Relaxed structures: GeSi2N4

In GeSi2N4, one Ge atom in 4 (site 1 of 2) was replaced by B, Al or Ga. All runs used one cell of 28 atoms, in which the atoms and the lattice relaxed.

B substituting for Ge (site 1 of 2) in GeSi2N4 (Pm), 1 in 4, spin-polarized, relaxed in PBEsol (VASP):
28
Lattice="-5.8467 0 0 0 -3.8975 6.6196 2.9233 3.8047 6.6337" pbc="T T T"
N 0 1.102 2.133
N -2.923 0.997 2.24
Si -4.414 0.231 2.669
Si -1.433 0.231 2.669
N -4.401 -0.034 4.401
N -1.445 -0.034 4.401
N 0 -2.41 4.611
N -2.923 -2.425 4.701
Si -4.415 -1.611 5.133
Si -1.432 -1.611 5.133
Si -1.456 1.302 5.489
Si 1.456 1.302 5.489
N -2.923 1.322 6.432
N 0 1.369 6.421
N -4.543 -1.475 6.857
N -1.303 -1.475 6.857
Ge -2.923 -1.461 7.733
B 0 -1.492 7.763
Si 0 1.539 8.139
Si -2.923 1.601 8.153
N -1.455 2.415 8.599
N 1.455 2.415 8.599
N 0 -0.139 8.696
N -2.923 0.01 8.821
Ge 0 -0.308 10.536
Ge -2.923 -0.299 10.609
N -1.458 -1.181 11.131
N 1.458 -1.181 11.131

Al substituting for Ge (site 1 of 2) in GeSi2N4 (Pm), 1 in 4, spin-polarized, relaxed in PBEsol (VASP):
28
Lattice="-5.9251 0 0 0 -3.9343 6.7422 2.9625 3.8387 6.7554" pbc="T T T"
N -2.963 0.979 2.298
N 0 0.962 2.306
Si -4.456 0.185 2.768
Si -1.469 0.185 2.768
N -4.435 -0.018 4.505
N -1.49 -0.018 4.505
N -2.963 -2.415 4.676
N 0 -2.409 4.673
Si -4.437 -1.624 5.164
Si -1.488 -1.624 5.164
Si -1.48 1.33 5.603
Si 1.48 1.33 5.603
N -2.963 1.374 6.558
N 0 1.377 6.557
N -4.446 -1.511 6.859
N -1.479 -1.511 6.859
Ge -2.963 -1.516 7.86
Al 0 -1.516 7.9
Si -2.963 1.604 8.299
Si 0 1.592 8.307
N -1.481 2.431 8.76
N 1.481 2.431 8.76
N -2.963 -0.017 8.967
N 0 -0.006 8.974
Ge -2.963 -0.293 10.791
Ge 0 -0.288 10.775
N -1.48 -1.175 11.353
N 1.48 -1.175 11.353

Ga substituting for Ge (site 1 of 2) in GeSi2N4 (Pm), 1 in 4, spin-polarized, relaxed in PBEsol (VASP):
28
Lattice="-5.9355 0 0 0 -3.9482 6.764 2.9678 3.8352 6.7672" pbc="T T T"
N 0 0.942 2.343
N -2.968 0.977 2.308
Si -4.458 0.177 2.783
Si -1.477 0.177 2.783
N -4.439 -0.022 4.52
N -1.497 -0.022 4.52
N -2.968 -2.419 4.673
N 0 -2.414 4.684
Si -4.441 -1.631 5.165
Si -1.494 -1.631 5.165
Si -1.484 1.328 5.617
Si 1.484 1.328 5.617
N -2.968 1.375 6.574
N 0 1.372 6.572
N -4.425 -1.531 6.858
N -1.511 -1.531 6.858
Ge -2.968 -1.535 7.888
Ga 0 -1.535 7.913
Si -2.968 1.595 8.318
Si 0 1.592 8.323
N -1.483 2.423 8.779
N 1.483 2.423 8.779
N -2.968 -0.03 8.988
N 0 0.004 9.013
Ge -2.968 -0.307 10.816
Ge 0 -0.305 10.811
N -1.484 -1.189 11.386
N 1.484 -1.189 11.386
